Relaxed structures: SiSn

The amount of Al in SiSn was varied, by putting it in place of one Sn atom in cells of 28, 16 and 8 atoms. In each cell the atoms and the lattice relaxed.

Al substituting for Sn in SiSn (R-3m), 7.14% Al, relaxed in PBEsol (VASP):
{"group": "R3", "cell": {"a": 10.934, "c": 21.284}, "sites": [["Al", "3a", 0, 0, 0.703], ["Si", "3a", 0, 0, 0.1813], ["Si", "3a", 0, 0, 0.8177], ["Si", "9b", 0.0469, 0.2373, 0.8494], ["Si", "9b", 0.0479, 0.2384, 0.4838], ["Si", "9b", 0.1428, 0.7153, 0.8179], ["Si", "9b", 0.143, 0.7139, 0.1816], ["Sn", "3a", 0, 0, 0.303], ["Sn", "9b", 0.0516, 0.243, 0.9711], ["Sn", "9b", 0.0605, 0.2452, 0.3623], ["Sn", "9b", 0.1407, 0.7174, 0.6962], ["Sn", "9b", 0.1582, 0.7056, 0.3027]]}

Al substituting for Sn in SiSn (R-3m), 12.5% Al, relaxed in PBEsol (VASP):
{"group": "R3m", "cell": {"a": 8.186, "c": 21.338}, "sites": [["Al", "3a", 0, 0, 0.2947], ["Si", "3a", 0, 0, 0.1805], ["Si", "3a", 0, 0, 0.8155], ["Si", "9b", 0.1676, 0.3352, 0.1518], ["Si", "9b", 0.1677, 0.3353, 0.5171], ["Sn", "3a", 0, 0, 0.6936], ["Sn", "9b", 0.1747, 0.3494, 0.6386], ["Sn", "9b", 0.1833, 0.3666, 0.0311]]}

Al substituting for Sn in SiSn (R-3m), 25% Al, relaxed in PBEsol (VASP):
8
Lattice="-4.0387 0 0 2.0193 -3.4976 0 2.0193 -1.1659 14.2884" pbc="T T T"
Sn 0 -2.332 0.724
Si 0 -2.332 3.317
Si 2.019 -3.498 4.023
Al 2.019 -3.498 6.482
Sn -2.019 -1.166 7.72
Si -2.019 -1.166 10.298
Si 0 -2.332 11.001
Sn 0 -2.332 13.588
